Relaxed structures: Ba3ZrTi2O9

The amount of P in Ba3ZrTi2O9 was varied, by putting it in place of one O atom (next to 2 Ti) in cells of 30 and 15 atoms. In each cell the atoms and the lattice relaxed.

Ba3ZrTi2O9 (Amm2), relaxed in PBE (Quantum ESPRESSO):
{"group": "Amm2", "cell": {"a": 12.104, "b": 5.899, "c": 5.953}, "sites": [["Ba", "2b", 0.5, 0, 0.0117], ["Ba", "4c", 0.174, 0, 0.0042], ["O", "2b", 0.5, 0, 0.4784], ["O", "4c", 0.1763, 0, 0.4819], ["O", "4d", 0, 0.2498, 0.7416], ["O", "8f", 0.337, 0.2378, 0.7287], ["Ti", "4c", 0.3376, 0, 0.5291], ["Zr", "2a", 0, 0, 0.4951]]}

P substituting for O (next to 2 Ti) in Ba3ZrTi2O9 (Amm2), 5.56% P, relaxed in PBE (Quantum ESPRESSO):
{"group": "Imm2", "cell": {"a": 5.914, "b": 25.192, "c": 5.986}, "sites": [["Ba", "2a", 0, 0, 0.9846], ["Ba", "2b", 0, 0.5, 0.0065], ["Ba", "4d", 0, 0.1655, 0.0133], ["Ba", "4d", 0, 0.3342, 0.0029], ["O", "2b", 0, 0.5, 0.4765], ["O", "4d", 0, 0.1672, 0.4727], ["O", "4d", 0, 0.336, 0.4919], ["O", "8e", 0.2349, 0.4146, 0.7239], ["O", "8e", 0.2396, 0.0893, 0.7319], ["O", "8e", 0.2499, 0.2488, 0.7425], ["P", "2a", 0, 0, 0.4716], ["Ti", "4d", 0, 0.0942, 0.5399], ["Ti", "4d", 0, 0.417, 0.5289], ["Zr", "4d", 0, 0.2536, 0.4974]]}

P substituting for O (next to 2 Ti) in Ba3ZrTi2O9 (Amm2), 11.1% P, spin-polarized, relaxed in PBE (Quantum ESPRESSO):
{"group": "Amm2", "cell": {"a": 13.093, "b": 5.965, "c": 6.038}, "sites": [["Ba", "2b", 0.5, 0, 0.9763], ["Ba", "4c", 0.1634, 0, 0.0132], ["O", "4c", 0.1615, 0, 0.4806], ["O", "4d", 0, 0.2498, 0.7428], ["O", "8f", 0.311, 0.2339, 0.729], ["P", "2b", 0.5, 0, 0.4705], ["Ti", "4c", 0.306, 0, 0.5383], ["Zr", "2a", 0, 0, 0.5011]]}
